Relaxed structures: Ga2Al3P5

In Ga2Al3P5, every Ga atom was replaced by B or In. Each began in the structure of Ga2Al3P5, and the atoms and the lattice relaxed within its symmetry.

In2Al3P5 (R3m), held on the lattice of Ga2Al3P5, relaxed in r2SCAN (VASP):
{"group": "R3m", "cell": {"a": 3.864, "c": 47.307}, "sites": [["Al", "3a", 0, 0, 0.4019], ["Al", "3a", 0, 0, 0.6004], ["Al", "3a", 0, 0, 0.7986], ["In", "3a", 0, 0, 0.0002], ["In", "3a", 0, 0, 0.1986], ["P", "3a", 0, 0, 0.1465], ["P", "3a", 0, 0, 0.3537], ["P", "3a", 0, 0, 0.5522], ["P", "3a", 0, 0, 0.7499], ["P", "3a", 0, 0, 0.9481]]}

In2Al3P5 (R3m), held on the lattice of Ga2Al3P5, relaxed in PBEsol (VASP):
{"group": "R3m", "cell": {"a": 3.86, "c": 47.271}, "sites": [["Al", "3a", 0, 0, 0.4019], ["Al", "3a", 0, 0, 0.6004], ["Al", "3a", 0, 0, 0.7986], ["In", "3a", 0, 0, 0.0002], ["In", "3a", 0, 0, 0.1986], ["P", "3a", 0, 0, 0.1465], ["P", "3a", 0, 0, 0.3536], ["P", "3a", 0, 0, 0.5521], ["P", "3a", 0, 0, 0.7499], ["P", "3a", 0, 0, 0.9481]]}
